Relaxed structures: SrRu2O6

In SrRu2O6, every O atom was replaced by S or Se. Each began in the structure of SrRu2O6, and the atoms and the lattice relaxed within its symmetry.

SrRu2O6 (P-31m), relaxed in optB88-vdW (Quantum ESPRESSO):
{"group": "P-31m", "cell": {"a": 5.297, "c": 5.066}, "sites": [["O", "6k", 0, 0.3844, 0.2952], ["Ru", "2d", "1/3", "2/3", 0.5], ["Sr", "1a", 0, 0, 0]]}

SrRu2O6 (P-31m), relaxed in SOGGA11 (VASP):
{"group": "P-31m", "cell": {"a": 5.276, "c": 5.439}, "sites": [["O", "6k", 0, 0.3861, 0.3124], ["Ru", "2d", "1/3", "2/3", 0.5], ["Sr", "1a", 0, 0, 0]]}

SrRu2S6 (P-31m), unstable to distortion according to a learned potential, relaxed in SOGGA11 (VASP):
{"group": "P-31m", "cell": {"a": 6.578, "c": 4.46}, "sites": [["Ru", "2d", "1/3", "2/3", 0.5], ["S", "6k", 0, 0.4056, 0.2122], ["Sr", "1a", 0, 0, 0]]}

SrRu2S6 (P-31m), unstable to distortion according to a learned potential, relaxed in LAK (VASP):
{"group": "P-31m", "cell": {"a": 6.745, "c": 4.541}, "sites": [["Ru", "2d", "1/3", "2/3", 0.5], ["S", "6k", 0, 0.4075, 0.2035], ["Sr", "1a", 0, 0, 0]]}

SrRu2S6 (P-31m), unstable to distortion according to a learned potential, relaxed in LDA (SIESTA):
{"group": "P-31m", "cell": {"a": 6.528, "c": 4.46}, "sites": [["Ru", "2d", "1/3", "2/3", 0.5], ["S", "6k", 0, 0.4027, 0.2153], ["Sr", "1a", 0, 0, 0]]}

SrRu2Se6 (P-31m), relaxed in optB88-vdW (Quantum ESPRESSO):
{"group": "P-31m", "cell": {"a": 6.919, "c": 5.071}, "sites": [["Ru", "2d", "1/3", "2/3", 0.5], ["Se", "6k", 0, 0.3955, 0.2333], ["Sr", "1a", 0, 0, 0]]}

SrRu2Se6 (P-31m), relaxed in SOGGA11 (VASP):
{"group": "P-31m", "cell": {"a": 6.898, "c": 4.849}, "sites": [["Ru", "2d", "1/3", "2/3", 0.5], ["Se", "6k", 0, 0.4007, 0.2234], ["Sr", "1a", 0, 0, 0]]}

SrRu2Se6 (P-31m), relaxed in LDA (SIESTA):
{"group": "P-31m", "cell": {"a": 6.814, "c": 4.999}, "sites": [["Ru", "2d", "1/3", "2/3", 0.5], ["Se", "6k", 0, 0.394, 0.2326], ["Sr", "1a", 0, 0, 0]]}
